Relaxed structures: Ti3CN2

Films of Ti3CN2 with (100) faces were cut to different thicknesses. Each has the bulk's composition, and bare surfaces. Indices refer to the conventional cell of the ordered crystal (C2/m). On the cubic axes of the simpler crystal in which C and N aren't told apart, (100) is of the type {110}. The in-plane lattice was held at the bulk's, and all atoms relaxed.

Ti3CN2 (C2/m), relaxed in r2SCAN (VASP):
{"group": "C2/m", "cell": {"a": 9.54, "b": 4.266, "c": 6.044, "beta": 108.36}, "sites": [["C", "4i", 0.1667, 0, 0.5845], ["N", "4i", 0.0003, 0.5, 0.2471], ["N", "4i", 0.1673, 0, 0.0823], ["Ti", "4i", 0.0007, 0, 0.2531], ["Ti", "4i", 0.1676, 0.5, 0.583], ["Ti", "4i", 0.1693, 0.5, 0.0875]]}

Ti3CN2 (C2/m), relaxed in PBEsol (VASP):
{"group": "C2/m", "cell": {"a": 9.464, "b": 4.234, "c": 5.993, "beta": 108.39}, "sites": [["C", "4i", 0.1667, 0, 0.5842], ["N", "4i", 0.0004, 0.5, 0.2477], ["N", "4i", 0.1673, 0, 0.0826], ["Ti", "4i", 0.0005, 0, 0.2517], ["Ti", "4i", 0.1671, 0.5, 0.5833], ["Ti", "4i", 0.1686, 0.5, 0.0862]]}

The (100) surface of Ti3CN2 (C2/m), 4.5 Å film, relaxed in r2SCAN (VASP):
12
Lattice="4.2662 0 0 0 6.0437 0 0 0 16.0279" pbc="T T F"
C 2.133 1.517 6.449
Ti 0 1.517 6.645
N 2.133 4.539 6.577
Ti 0 4.539 6.665
N 0 0.008 8.014
Ti 2.133 0.015 8.014
N 0 3.026 8.014
Ti 2.133 3.019 8.014
Ti 0 1.517 9.383
Ti 0 4.539 9.363
N 2.133 4.539 9.451
C 2.133 1.517 9.579

The (100) surface of Ti3CN2 (C2/m), 4.5 Å film, relaxed in PBEsol (VASP):
12
Lattice="4.2337 0 0 0 5.9932 0 0 0 16.0279" pbc="T T F"
C 2.117 1.504 6.457
N 2.117 4.501 6.573
Ti 0 1.504 6.655
Ti 0 4.501 6.672
N 0 0.006 8.014
Ti 2.117 0.01 8.014
N 0 3.002 8.014
Ti 2.117 2.999 8.014
Ti 0 1.504 9.373
Ti 0 4.501 9.356
N 2.117 4.501 9.455
C 2.117 1.504 9.571

The (100) surface of Ti3CN2 (C2/m), 9.0 Å film, relaxed in r2SCAN (VASP):
24
Lattice="4.2662 0 0 0 6.0437 0 0 0 20.5184" pbc="T T F"
C 2.133 1.524 6.46
Ti 0 1.493 6.633
N 2.133 4.539 6.564
Ti 0 4.556 6.655
Ti 2.133 0.022 7.917
N 0 3.042 7.942
Ti 2.133 3.001 7.893
N 0 6.035 7.981
Ti 0 1.507 9.509
C 2.133 1.53 9.507
N 2.133 4.529 9.522
Ti 0 4.561 9.54
Ti 2.133 0.021 11.01
N 0 3.044 10.997
Ti 2.133 3.011 10.978
C 0 6.043 11.012
N 2.133 1.538 12.537
Ti 0 1.507 12.601
N 2.133 4.531 12.576
Ti 0 4.572 12.625
Ti 2.133 0.036 13.885
Ti 2.133 3.017 13.863
N 0 3.033 13.955
C 0 0.005 14.058

The (100) surface of Ti3CN2 (C2/m), 9.0 Å film, relaxed in PBEsol (VASP):
24
Lattice="4.2337 0 0 0 5.9932 0 0 0 20.5184" pbc="T T F"
C 2.117 1.512 6.486
N 2.117 4.502 6.577
Ti 0 1.486 6.665
Ti 0 4.513 6.683
Ti 2.117 0.017 7.948
Ti 2.117 2.983 7.928
N 0 3.014 7.97
N 0 5.988 7.998
Ti 0 1.5 9.514
C 2.117 1.515 9.512
Ti 0 4.516 9.537
N 2.117 4.492 9.521
C 0 0.001 11.007
Ti 2.117 0.016 11.004
N 0 3.017 10.997
Ti 2.117 2.993 10.981
N 2.117 1.522 12.52
N 2.117 4.496 12.549
Ti 0 1.499 12.571
Ti 0 4.526 12.59
Ti 2.117 2.996 13.836
Ti 2.117 0.03 13.854
N 0 3.008 13.942
C 0 0.004 14.033

The (100) surface of Ti3CN2 (C2/m), 13.5 Å film, relaxed in r2SCAN (VASP):
36
Lattice="4.2662 0 0 0 6.0437 0 0 0 25.0089" pbc="T T F"
C 2.133 1.519 6.452
Ti 0 1.5 6.634
Ti 0 4.549 6.649
N 2.133 4.538 6.56
Ti 2.133 0.02 7.894
N 0 3.037 7.931
Ti 2.133 3.002 7.872
N 0 6.038 7.953
Ti 0 1.511 9.493
C 2.133 1.527 9.501
N 2.133 4.53 9.511
Ti 0 4.554 9.504
C 0 0.002 11.004
Ti 2.133 0.014 10.98
N 0 3.039 10.995
Ti 2.133 3.011 10.961
Ti 0 1.499 12.505
N 2.133 1.544 12.499
N 2.133 4.523 12.509
Ti 0 4.569 12.504
C 0 0.022 14.004
Ti 2.133 0.01 14.029
N 0 3.028 14.014
Ti 2.133 3.057 14.048
Ti 0 1.514 15.505
N 2.133 1.538 15.498
C 2.133 4.541 15.508
Ti 0 4.557 15.516
N 0 0.03 17.055
Ti 2.133 0.004 17.115
N 0 3.03 17.077
Ti 2.133 3.066 17.137
Ti 0 1.519 18.36
N 2.133 1.53 18.449
Ti 0 4.568 18.375
C 2.133 4.549 18.557

The (100) surface of Ti3CN2 (C2/m), 13.5 Å film, relaxed in PBEsol (VASP):
36
Lattice="4.2337 0 0 0 5.9932 0 0 0 25.0089" pbc="T T F"
C 2.117 1.507 6.491
N 2.117 4.502 6.585
Ti 0 1.492 6.675
Ti 0 4.51 6.689
Ti 2.117 0.017 7.942
Ti 2.117 2.985 7.922
N 0 3.012 7.97
N 0 5.992 7.99
Ti 0 1.504 9.511
C 2.117 1.514 9.519
Ti 0 4.512 9.52
N 2.117 4.495 9.524
C 0 0.003 11.014
Ti 2.117 0.013 10.998
N 0 3.014 11.006
Ti 2.117 2.992 10.982
Ti 0 1.493 12.505
N 2.117 1.528 12.5
Ti 0 4.524 12.504
N 2.117 4.489 12.509
C 0 0.02 13.995
Ti 2.117 0.011 14.011
N 0 3.003 14.003
Ti 2.117 3.025 14.026
Ti 0 1.506 15.489
N 2.117 1.522 15.485
Ti 0 4.513 15.497
C 2.117 4.503 15.49
N 0 0.026 17.019
N 0 3.006 17.039
Ti 2.117 0.007 17.067
Ti 2.117 3.032 17.086
Ti 0 1.507 18.32
Ti 0 4.525 18.334
N 2.117 1.515 18.423
C 2.117 4.51 18.518
